Relaxed structures: Ag3SbSe3

In Ag3SbSe3, one Sb atom in 4 was replaced by Ge or Cd. All runs used one cell of 28 atoms, in which the atoms and the lattice relaxed.

Ge substituting for Sb in Ag3SbSe3 (R3c), 1 in 4, relaxed in PBE (VASP):
{"group": "R3", "cell": {"a": 11.355, "c": 19.125}, "sites": [["Ag", "9b", 0.0033, 0.7343, 0.3348], ["Ag", "9b", 0.0751, 0.6946, 0.5156], ["Ag", "9b", 0.0827, 0.3713, 0.2751], ["Ag", "9b", 0.0881, 0.3732, 0.7852], ["Ge", "3a", 0, 0, 0.2647], ["Sb", "3a", 0, 0, 0.0097], ["Sb", "3a", 0, 0, 0.5081], ["Sb", "3a", 0, 0, 0.7635], ["Se", "9b", 0.0933, 0.8744, 0.1932], ["Se", "9b", 0.0982, 0.2322, 0.4386], ["Se", "9b", 0.1011, 0.5391, 0.6063], ["Se", "9b", 0.1027, 0.5582, 0.3585]]}

Cd substituting for Sb in Ag3SbSe3 (R3c), 1 in 4, relaxed in PBE (VASP):
{"group": "R3", "cell": {"a": 11.728, "c": 18.569}, "sites": [["Ag", "9b", 0.0167, 0.6016, 0.7275], ["Ag", "9b", 0.0205, 0.2971, 0.5863], ["Ag", "9b", 0.0577, 0.3688, 0.7686], ["Ag", "9b", 0.0856, 0.7236, 0.5252], ["Cd", "3a", 0, 0, 0.2018], ["Sb", "3a", 0, 0, 0.0062], ["Sb", "3a", 0, 0, 0.5075], ["Sb", "3a", 0, 0, 0.7585], ["Se", "9b", 0.0773, 0.5472, 0.8616], ["Se", "9b", 0.1009, 0.5639, 0.358], ["Se", "9b", 0.1031, 0.2185, 0.4309], ["Se", "9b", 0.1048, 0.5581, 0.6064]]}
